Relaxed structures: Ba2As

In Ba2As, every As atom was replaced by P or Sb. Each began in the structure of Ba2As, and the atoms and the lattice relaxed within its symmetry.

Ba2As (Fm-3m), relaxed in rev-vdW-DF2 (VASP):
{"group": "Fm-3m", "cell": {"a": 7.788}, "sites": [["As", "4a", 0, 0, 0], ["Ba", "8c", 0.25, 0.25, 0.25]]}

Ba2As (Fm-3m), relaxed in r2SCAN+D3(BJ) (our DFT code):
{"group": "Fm-3m", "cell": {"a": 7.796}, "sites": [["As", "4a", 0, 0, 0], ["Ba", "8c", 0.25, 0.25, 0.25]]}

Ba2As (Fm-3m), relaxed in r2SCAN-L (VASP):
{"group": "Fm-3m", "cell": {"a": 7.824}, "sites": [["As", "4a", 0, 0, 0], ["Ba", "8c", 0.25, 0.25, 0.25]]}

Ba2As (Fm-3m), relaxed in HISS+SOC (our DFT code):
{"group": "Fm-3m", "cell": {"a": 7.828}, "sites": [["As", "4a", 0, 0, 0], ["Ba", "8c", 0.25, 0.25, 0.25]]}

Ba2P (Fm-3m), relaxed in rev-vdW-DF2 (VASP):
{"group": "Fm-3m", "cell": {"a": 7.613}, "sites": [["Ba", "8c", 0.25, 0.25, 0.25], ["P", "4a", 0, 0, 0]]}

Ba2P (Fm-3m), relaxed in r2SCAN+D3(BJ) (our DFT code):
{"group": "Fm-3m", "cell": {"a": 7.635}, "sites": [["Ba", "8c", 0.25, 0.25, 0.25], ["P", "4a", 0, 0, 0]]}

Ba2P (Fm-3m), relaxed in r2SCAN-L (VASP):
{"group": "Fm-3m", "cell": {"a": 7.652}, "sites": [["Ba", "8c", 0.25, 0.25, 0.25], ["P", "4a", 0, 0, 0]]}

Ba2P (Fm-3m), relaxed in HISS+SOC (our DFT code):
{"group": "Fm-3m", "cell": {"a": 7.656}, "sites": [["Ba", "8c", 0.25, 0.25, 0.25], ["P", "4a", 0, 0, 0]]}

Ba2Sb (Fm-3m), relaxed in rev-vdW-DF2 (VASP):
{"group": "Fm-3m", "cell": {"a": 8.178}, "sites": [["Ba", "8c", 0.25, 0.25, 0.25], ["Sb", "4a", 0, 0, 0]]}

Ba2Sb (Fm-3m), relaxed in r2SCAN+D3(BJ) (our DFT code):
{"group": "Fm-3m", "cell": {"a": 8.198}, "sites": [["Ba", "8c", 0.25, 0.25, 0.25], ["Sb", "4a", 0, 0, 0]]}

Ba2Sb (Fm-3m), relaxed in r2SCAN-L (VASP):
{"group": "Fm-3m", "cell": {"a": 8.218}, "sites": [["Ba", "8c", 0.25, 0.25, 0.25], ["Sb", "4a", 0, 0, 0]]}

Ba2Sb (Fm-3m), relaxed in HISS+SOC (our DFT code):
{"group": "Fm-3m", "cell": {"a": 8.227}, "sites": [["Ba", "8c", 0.25, 0.25, 0.25], ["Sb", "4a", 0, 0, 0]]}

Ba2Sb (Fm-3m), held on the lattice of Ba2As, relaxed in rev-vdW-DF2 (VASP):
{"group": "Fm-3m", "cell": {"a": 7.789}, "sites": [["Ba", "8c", 0.25, 0.25, 0.25], ["Sb", "4a", 0, 0, 0]]}

Ba2Sb (Fm-3m), held on the lattice of Ba2As, relaxed in r2SCAN+D3(BJ) (our DFT code):
{"group": "Fm-3m", "cell": {"a": 7.796}, "sites": [["Ba", "8c", 0.25, 0.25, 0.25], ["Sb", "4a", 0, 0, 0]]}

Ba2Sb (Fm-3m), held on the lattice of Ba2As, relaxed in r2SCAN-L (VASP):
{"group": "Fm-3m", "cell": {"a": 7.824}, "sites": [["Ba", "8c", 0.25, 0.25, 0.25], ["Sb", "4a", 0, 0, 0]]}

Ba2Sb (Fm-3m), held on the lattice of Ba2As, relaxed in HISS+SOC (our DFT code):
{"group": "Fm-3m", "cell": {"a": 7.828}, "sites": [["Ba", "8c", 0.25, 0.25, 0.25], ["Sb", "4a", 0, 0, 0]]}
